Relaxed structures: V2MoCr

In V2MoCr, every Cr atom was replaced by Mn, Fe or Re. Each began in the structure of V2MoCr, and the atoms and the lattice relaxed within its symmetry.

V2MoCr (F-43m), relaxed in mBEEF (VASP):
{"group": "F-43m", "cell": {"a": 5.936}, "sites": [["Cr", "4c", 0.25, 0.25, 0.25], ["Mo", "4b", 0, 0, 0.5], ["V", "4a", 0, 0, 0], ["V", "4d", 0.25, 0.25, 0.75]]}

V2MoCr (F-43m), relaxed in HSE03 (our DFT code):
{"group": "F-43m", "cell": {"a": 5.935}, "sites": [["Cr", "4c", 0.25, 0.25, 0.25], ["Mo", "4b", 0, 0, 0.5], ["V", "4a", 0, 0, 0], ["V", "4d", 0.25, 0.25, 0.75]]}

V2MoMn (F-43m), relaxed in mBEEF (VASP):
{"group": "F-43m", "cell": {"a": 5.898}, "sites": [["Mn", "4d", 0.25, 0.25, 0.75], ["Mo", "4b", 0, 0, 0.5], ["V", "4a", 0, 0, 0], ["V", "4c", 0.25, 0.25, 0.25]]}

V2MoMn (F-43m), relaxed in HSE03 (our DFT code):
{"group": "F-43m", "cell": {"a": 5.896}, "sites": [["Mn", "4d", 0.25, 0.25, 0.75], ["Mo", "4b", 0, 0, 0.5], ["V", "4a", 0, 0, 0], ["V", "4c", 0.25, 0.25, 0.25]]}

V2MoMn (F-43m), relaxed in HSE06 (our DFT code):
{"group": "F-43m", "cell": {"a": 5.892}, "sites": [["Mn", "4c", 0.25, 0.25, 0.25], ["Mo", "4b", 0, 0, 0.5], ["V", "4a", 0, 0, 0], ["V", "4d", 0.25, 0.25, 0.75]]}

V2MoFe (F-43m), spin-polarized, relaxed in PBEsol (our DFT code):
{"group": "F-43m", "cell": {"a": 5.872}, "sites": [["Fe", "4d", 0.25, 0.25, 0.75], ["Mo", "4b", 0, 0, 0.5], ["V", "4a", 0, 0, 0], ["V", "4c", 0.25, 0.25, 0.25]]}

V2MoFe (F-43m), spin-polarized, relaxed in mBEEF (VASP) (doubtful):
{"group": "F-43m", "cell": {"a": 6.001}, "sites": [["Fe", "4c", 0.25, 0.25, 0.25], ["Mo", "4b", 0, 0, 0.5], ["V", "4a", 0, 0, 0], ["V", "4d", 0.25, 0.25, 0.75]]}

V2MoRe (F-43m), relaxed in r2SCAN (our DFT code):
{"group": "F-43m", "cell": {"a": 6.093}, "sites": [["Mo", "4b", 0, 0, 0.5], ["Re", "4d", 0.25, 0.25, 0.75], ["V", "4a", 0, 0, 0], ["V", "4c", 0.25, 0.25, 0.25]]}

V2MoRe (F-43m), relaxed in PBEsol (our DFT code):
{"group": "F-43m", "cell": {"a": 6.057}, "sites": [["Mo", "4b", 0, 0, 0.5], ["Re", "4c", 0.25, 0.25, 0.25], ["V", "4a", 0, 0, 0], ["V", "4d", 0.25, 0.25, 0.75]]}

V2MoRe (F-43m), relaxed in mBEEF (VASP):
{"group": "F-43m", "cell": {"a": 6.057}, "sites": [["Mo", "4b", 0, 0, 0.5], ["Re", "4c", 0.25, 0.25, 0.25], ["V", "4a", 0, 0, 0], ["V", "4d", 0.25, 0.25, 0.75]]}

V2MoRe (F-43m), relaxed in HSE03 (our DFT code):
{"group": "F-43m", "cell": {"a": 6.067}, "sites": [["Mo", "4b", 0, 0, 0.5], ["Re", "4d", 0.25, 0.25, 0.75], ["V", "4a", 0, 0, 0], ["V", "4c", 0.25, 0.25, 0.25]]}

V2MoRe (F-43m), relaxed in HSE06 (our DFT code):
{"group": "F-43m", "cell": {"a": 6.064}, "sites": [["Mo", "4b", 0, 0, 0.5], ["Re", "4c", 0.25, 0.25, 0.25], ["V", "4a", 0, 0, 0], ["V", "4d", 0.25, 0.25, 0.75]]}

V2MoRe (F-43m), held on the lattice of V2MoCr, relaxed in r2SCAN (our DFT code):
{"group": "F-43m", "cell": {"a": 5.965}, "sites": [["Mo", "4b", 0, 0, 0.5], ["Re", "4d", 0.25, 0.25, 0.75], ["V", "4a", 0, 0, 0], ["V", "4c", 0.25, 0.25, 0.25]]}

V2MoRe (F-43m), held on the lattice of V2MoCr, relaxed in PBEsol (our DFT code):
{"group": "F-43m", "cell": {"a": 5.925}, "sites": [["Mo", "4b", 0, 0, 0.5], ["Re", "4d", 0.25, 0.25, 0.75], ["V", "4a", 0, 0, 0], ["V", "4c", 0.25, 0.25, 0.25]]}

V2MoRe (F-43m), held on the lattice of V2MoCr, relaxed in mBEEF (VASP):
{"group": "F-43m", "cell": {"a": 5.936}, "sites": [["Mo", "4b", 0, 0, 0.5], ["Re", "4d", 0.25, 0.25, 0.75], ["V", "4a", 0, 0, 0], ["V", "4c", 0.25, 0.25, 0.25]]}

V2MoRe (F-43m), held on the lattice of V2MoCr, relaxed in HSE03 (our DFT code):
{"group": "F-43m", "cell": {"a": 5.935}, "sites": [["Mo", "4b", 0, 0, 0.5], ["Re", "4c", 0.25, 0.25, 0.25], ["V", "4a", 0, 0, 0], ["V", "4d", 0.25, 0.25, 0.75]]}

V2MoRe (F-43m), held on the lattice of V2MoCr, relaxed in HSE06 (our DFT code):
{"group": "F-43m", "cell": {"a": 5.93}, "sites": [["Mo", "4b", 0, 0, 0.5], ["Re", "4c", 0.25, 0.25, 0.25], ["V", "4a", 0, 0, 0], ["V", "4d", 0.25, 0.25, 0.75]]}
